Relaxed structures: Sc3Zn2Ga

One point defect at a time was put into Sc3Zn2Ga: Zn vacancy; Zn-on-Ga antisite; N interstitial. The perfect cell has 36 atoms. Its lattice was held, and the atoms relaxed.

A neutral Zn vacancy in Sc3Zn2Ga (P-3m1), 36-atom cell, relaxed in r2SCAN:
{"group": "P31m", "cell": {"a": 8.159, "c": 11.555}, "sites": [["Ga", "3c", 0, 0.3314, 0.2511], ["Ga", "3c", 0, 0.3346, 0.7487], ["Sc", "1a", 0, 0, 0.1742], ["Sc", "1a", 0, 0, 0.6637], ["Sc", "2b", "1/3", "2/3", 0.1669], ["Sc", "2b", "1/3", "2/3", 0.6674], ["Sc", "3c", 0, 0.3198, 0.4976], ["Sc", "3c", 0, 0.3366, 0.9995], ["Sc", "3c", 0, 0.6692, 0.8325], ["Sc", "3c", 0, 0.6692, 0.334], ["Zn", "1a", 0, 0, 0.9279], ["Zn", "2b", "1/3", "2/3", 0.4242], ["Zn", "2b", "1/3", "2/3", 0.9222], ["Zn", "3c", 0, 0.6586, 0.5768], ["Zn", "3c", 0, 0.6726, 0.0764]]}

A neutral Zn vacancy in Sc3Zn2Ga (P-3m1), 36-atom cell, relaxed in PBEsol:
{"group": "P31m", "cell": {"a": 8.087, "c": 11.449}, "sites": [["Ga", "3c", 0, 0.3335, 0.2505], ["Ga", "3c", 0, 0.3348, 0.7483], ["Sc", "1a", 0, 0, 0.175], ["Sc", "1a", 0, 0, 0.6637], ["Sc", "2b", "1/3", "2/3", 0.1663], ["Sc", "2b", "1/3", "2/3", 0.6671], ["Sc", "3c", 0, 0.3201, 0.4973], ["Sc", "3c", 0, 0.3366, 0.9992], ["Sc", "3c", 0, 0.669, 0.8329], ["Sc", "3c", 0, 0.6713, 0.3345], ["Zn", "1a", 0, 0, 0.9274], ["Zn", "2b", "1/3", "2/3", 0.4225], ["Zn", "2b", "1/3", "2/3", 0.9208], ["Zn", "3c", 0, 0.6574, 0.5787], ["Zn", "3c", 0, 0.6725, 0.0779]]}

A neutral Zn-on-Ga antisite in Sc3Zn2Ga (P-3m1), 36-atom cell, relaxed in r2SCAN:
{"group": "P-31m", "cell": {"a": 8.159, "c": 11.555}, "sites": [["Ga", "1b", 0, 0, 0.5], ["Ga", "2c", "1/3", "2/3", 0], ["Ga", "2d", "1/3", "2/3", 0.5], ["Sc", "2e", 0, 0, 0.2494], ["Sc", "4h", "1/3", "2/3", 0.2499], ["Sc", "6k", 0, 0.3327, 0.0822], ["Sc", "6k", 0, 0.3336, 0.5826], ["Zn", "1a", 0, 0, 0], ["Zn", "6k", 0, 0.3306, 0.8279], ["Zn", "6k", 0, 0.3329, 0.3269]]}

A neutral Zn-on-Ga antisite in Sc3Zn2Ga (P-3m1), 36-atom cell, relaxed in PBEsol:
{"group": "P-31m", "cell": {"a": 8.087, "c": 11.449}, "sites": [["Ga", "1b", 0, 0, 0.5], ["Ga", "2c", "1/3", "2/3", 0], ["Ga", "2d", "1/3", "2/3", 0.5], ["Sc", "2e", 0, 0, 0.2494], ["Sc", "4h", "1/3", "2/3", 0.25], ["Sc", "6k", 0, 0.3326, 0.0825], ["Sc", "6k", 0, 0.3335, 0.5828], ["Zn", "1a", 0, 0, 0], ["Zn", "6k", 0, 0.3312, 0.8289], ["Zn", "6k", 0, 0.3331, 0.328]]}

A neutral N interstitial in Sc3Zn2Ga (P-3m1), 36-atom cell, relaxed in r2SCAN:
37
Lattice="7.0655 4.0793 0 -7.0655 4.0793 0 0 0 11.5554" pbc="T T T"
Sc -7.056 4.08 0.022
Sc 2.345 4.113 0.022
Zn -2.352 1.468 0.85
Zn -4.63 5.414 0.85
Zn 0.017 5.467 0.875
Sc 0.069 2.659 1.896
Sc 4.677 2.836 1.896
Sc -4.673 2.759 2.084
Ga -2.171 4.203 2.61
Ga 2.326 4.041 2.952
Ga 7.003 4.099 2.952
Sc -2.473 1.525 3.831
N -3.561 3.401 3.825
Sc -4.642 5.281 3.831
Sc -0.01 5.451 3.826
Zn 0.021 2.719 4.805
Zn 4.705 2.764 4.805
Zn 2.164 6.706 5.142
Sc -2.43 4.054 5.582
Sc -0.106 0.069 5.807
Sc 2.347 3.98 5.807
Zn -0.052 5.427 6.64
Zn -4.747 5.342 6.688
Zn 4.592 5.482 6.688
Sc -0.033 2.744 7.673
Sc -2.365 6.785 7.673
Sc 2.305 6.787 7.839
Ga -2.372 4.087 8.531
Ga -0.035 0.035 8.686
Ga 2.352 4.058 8.686
Sc -2.368 1.371 9.607
Sc 2.343 1.369 9.607
Sc -0.013 5.449 9.603
Zn 0.008 2.709 10.629
Zn 4.69 2.758 10.629
Zn -4.718 2.733 10.778
Sc -2.34 4.106 11.402

A neutral N interstitial in Sc3Zn2Ga (P-3m1), 36-atom cell, relaxed in PBEsol:
37
Lattice="7.0037 4.0436 0 -7.0037 4.0436 0 0 0 11.449" pbc="T T T"
Sc 0.006 0.004 0.023
Sc 2.326 4.073 0.023
Zn -2.334 1.457 0.854
Zn -4.59 5.363 0.854
Zn 0.021 5.421 0.877
Sc 0.069 2.635 1.869
Sc 4.636 2.812 1.869
Sc -4.635 2.733 2.066
Ga -2.146 4.17 2.578
Ga 2.307 4.002 2.923
Ga 6.938 4.067 2.923
Sc -2.451 1.511 3.799
N -3.531 3.37 3.797
Sc -4.601 5.235 3.799
Sc -0.008 5.404 3.794
Zn 0.024 2.692 4.745
Zn 4.663 2.745 4.744
Zn 2.139 6.643 5.099
Sc -2.401 4.023 5.529
Sc -0.108 0.071 5.757
Sc 2.327 3.941 5.757
Zn -4.702 5.293 6.639
Zn -0.046 5.382 6.592
Zn 4.552 5.439 6.638
Sc -0.03 2.717 7.596
Sc -2.346 6.729 7.596
Sc 2.282 6.726 7.776
Ga -2.349 4.053 8.446
Ga -0.04 0.034 8.61
Ga 2.329 4.018 8.61
Sc -2.351 1.363 9.522
Sc 2.324 1.352 9.522
Sc -0.014 5.401 9.517
Zn 0.012 2.685 10.512
Zn 4.65 2.738 10.512
Zn -4.683 2.705 10.677
Sc -2.319 4.07 11.29
